Relaxed structures: BaTlO3

In BaTlO3, every Ba atom was replaced by Ca or Sr. Each began in the structure of BaTlO3, and the atoms and the lattice relaxed within its symmetry.

BaTlO3 (Pm-3m), unstable to distortion according to a learned potential, relaxed in SCAN (VASP):
{"group": "Pm-3m", "cell": {"a": 4.283}, "sites": [["Ba", "1b", 0.5, 0.5, 0.5], ["O", "3d", 0, 0, 0.5], ["Tl", "1a", 0, 0, 0]]}

BaTlO3 (Pm-3m), unstable to distortion according to a learned potential, relaxed in optB88-vdW (SIESTA):
{"group": "Pm-3m", "cell": {"a": 4.379}, "sites": [["Ba", "1b", 0.5, 0.5, 0.5], ["O", "3d", 0, 0, 0.5], ["Tl", "1a", 0, 0, 0]]}

CaTlO3 (Pm-3m), unstable to distortion according to a learned potential, relaxed in PBEsol (VASP):
{"group": "Pm-3m", "cell": {"a": 4.178}, "sites": [["Ca", "1b", 0.5, 0.5, 0.5], ["O", "3d", 0, 0, 0.5], ["Tl", "1a", 0, 0, 0]]}

CaTlO3 (Pm-3m), unstable to distortion according to a learned potential, relaxed in SCAN (VASP):
{"group": "Pm-3m", "cell": {"a": 4.177}, "sites": [["Ca", "1b", 0.5, 0.5, 0.5], ["O", "3d", 0, 0, 0.5], ["Tl", "1a", 0, 0, 0]]}

CaTlO3 (Pm-3m), unstable to distortion according to a learned potential, relaxed in optB88-vdW (SIESTA):
{"group": "Pm-3m", "cell": {"a": 4.265}, "sites": [["Ca", "1b", 0.5, 0.5, 0.5], ["O", "3d", 0, 0, 0.5], ["Tl", "1a", 0, 0, 0]]}

SrTlO3 (Pm-3m), unstable to distortion according to a learned potential, relaxed in r2SCAN (VASP):
{"group": "Pm-3m", "cell": {"a": 4.23}, "sites": [["O", "3d", 0, 0, 0.5], ["Sr", "1b", 0.5, 0.5, 0.5], ["Tl", "1a", 0, 0, 0]]}

SrTlO3 (Pm-3m), unstable to distortion according to a learned potential, relaxed in PBEsol (VASP):
{"group": "Pm-3m", "cell": {"a": 4.217}, "sites": [["O", "3d", 0, 0, 0.5], ["Sr", "1b", 0.5, 0.5, 0.5], ["Tl", "1a", 0, 0, 0]]}

SrTlO3 (Pm-3m), unstable to distortion according to a learned potential, relaxed in SCAN (VASP):
{"group": "Pm-3m", "cell": {"a": 4.22}, "sites": [["O", "3d", 0, 0, 0.5], ["Sr", "1b", 0.5, 0.5, 0.5], ["Tl", "1a", 0, 0, 0]]}

SrTlO3 (Pm-3m), unstable to distortion according to a learned potential, relaxed in optB88-vdW (SIESTA):
{"group": "Pm-3m", "cell": {"a": 4.31}, "sites": [["O", "3d", 0, 0, 0.5], ["Sr", "1b", 0.5, 0.5, 0.5], ["Tl", "1a", 0, 0, 0]]}

SrTlO3 (Pm-3m), held on the lattice of BaTlO3, relaxed in r2SCAN (VASP):
{"group": "Pm-3m", "cell": {"a": 4.294}, "sites": [["O", "3d", 0, 0, 0.5], ["Sr", "1b", 0.5, 0.5, 0.5], ["Tl", "1a", 0, 0, 0]]}

SrTlO3 (Pm-3m), held on the lattice of BaTlO3, relaxed in PBEsol (VASP):
{"group": "Pm-3m", "cell": {"a": 4.273}, "sites": [["O", "3d", 0, 0, 0.5], ["Sr", "1b", 0.5, 0.5, 0.5], ["Tl", "1a", 0, 0, 0]]}

SrTlO3 (Pm-3m), held on the lattice of BaTlO3, relaxed in SCAN (VASP):
{"group": "Pm-3m", "cell": {"a": 4.283}, "sites": [["O", "3d", 0, 0, 0.5], ["Sr", "1b", 0.5, 0.5, 0.5], ["Tl", "1a", 0, 0, 0]]}

SrTlO3 (Pm-3m), held on the lattice of BaTlO3, relaxed in optB88-vdW (SIESTA):
{"group": "Pm-3m", "cell": {"a": 4.38}, "sites": [["O", "3d", 0, 0, 0.5], ["Sr", "1b", 0.5, 0.5, 0.5], ["Tl", "1a", 0, 0, 0]]}
